Relaxed structures: InGa2Al3N6

A uniaxial stress strained InGa2Al3N6 along [0001]. Positive strain is tensile. Indices refer to the conventional cell of the ordered crystal (P3m1). The atoms and the rest of the lattice relaxed, so that the only stress is the imposed one.

InGa2Al3N6 (P3m1), -1% uniaxial strain along [0001], relaxed in PBEsol (VASP):
{"group": "P3m1", "cell": {"a": 3.206, "c": 15.497}, "sites": [["Al", "1b", "1/3", "2/3", 0.6744], ["Al", "1c", "2/3", "1/3", 0.1551], ["Al", "1c", "2/3", "1/3", 0.832], ["Ga", "1b", "1/3", "2/3", 0.9943], ["Ga", "1c", "2/3", "1/3", 0.5131], ["In", "1b", "1/3", "2/3", 0.3338], ["N", "1b", "1/3", "2/3", 0.1199], ["N", "1b", "1/3", "2/3", 0.4735], ["N", "1b", "1/3", "2/3", 0.7959], ["N", "1c", "2/3", "1/3", 0.2755], ["N", "1c", "2/3", "1/3", 0.6389], ["N", "1c", "2/3", "1/3", 0.9537]]}

InGa2Al3N6 (P3m1), -2% uniaxial strain along [0001], relaxed in PBEsol (VASP):
{"group": "P3m1", "cell": {"a": 3.214, "c": 15.341}, "sites": [["Al", "1b", "1/3", "2/3", 0.6741], ["Al", "1c", "2/3", "1/3", 0.1546], ["Al", "1c", "2/3", "1/3", 0.8315], ["Ga", "1b", "1/3", "2/3", 0.9938], ["Ga", "1c", "2/3", "1/3", 0.5128], ["In", "1b", "1/3", "2/3", 0.3333], ["N", "1b", "1/3", "2/3", 0.1202], ["N", "1b", "1/3", "2/3", 0.4739], ["N", "1b", "1/3", "2/3", 0.7963], ["N", "1c", "2/3", "1/3", 0.2759], ["N", "1c", "2/3", "1/3", 0.6394], ["N", "1c", "2/3", "1/3", 0.954]]}

InGa2Al3N6 (P3m1), -3% uniaxial strain along [0001], relaxed in PBEsol (VASP):
{"group": "P3m1", "cell": {"a": 3.222, "c": 15.184}, "sites": [["Al", "1b", "1/3", "2/3", 0.6737], ["Al", "1c", "2/3", "1/3", 0.1541], ["Al", "1c", "2/3", "1/3", 0.831], ["Ga", "1b", "1/3", "2/3", 0.9933], ["Ga", "1c", "2/3", "1/3", 0.5125], ["In", "1b", "1/3", "2/3", 0.3328], ["N", "1b", "1/3", "2/3", 0.1206], ["N", "1b", "1/3", "2/3", 0.4745], ["N", "1b", "1/3", "2/3", 0.7968], ["N", "1c", "2/3", "1/3", 0.2763], ["N", "1c", "2/3", "1/3", 0.64], ["N", "1c", "2/3", "1/3", 0.9544]]}

InGa2Al3N6 (P3m1), -3% uniaxial strain along [0001], other dimensions held, relaxed in PBEsol (VASP):
{"group": "P3m1", "cell": {"a": 3.198, "c": 15.184}, "sites": [["Al", "1b", "1/3", "2/3", 0.6739], ["Al", "1c", "2/3", "1/3", 0.1542], ["Al", "1c", "2/3", "1/3", 0.8312], ["Ga", "1b", "1/3", "2/3", 0.9935], ["Ga", "1c", "2/3", "1/3", 0.5128], ["In", "1b", "1/3", "2/3", 0.3333], ["N", "1b", "1/3", "2/3", 0.1204], ["N", "1b", "1/3", "2/3", 0.4743], ["N", "1b", "1/3", "2/3", 0.7966], ["N", "1c", "2/3", "1/3", 0.2759], ["N", "1c", "2/3", "1/3", 0.6398], ["N", "1c", "2/3", "1/3", 0.9542]]}
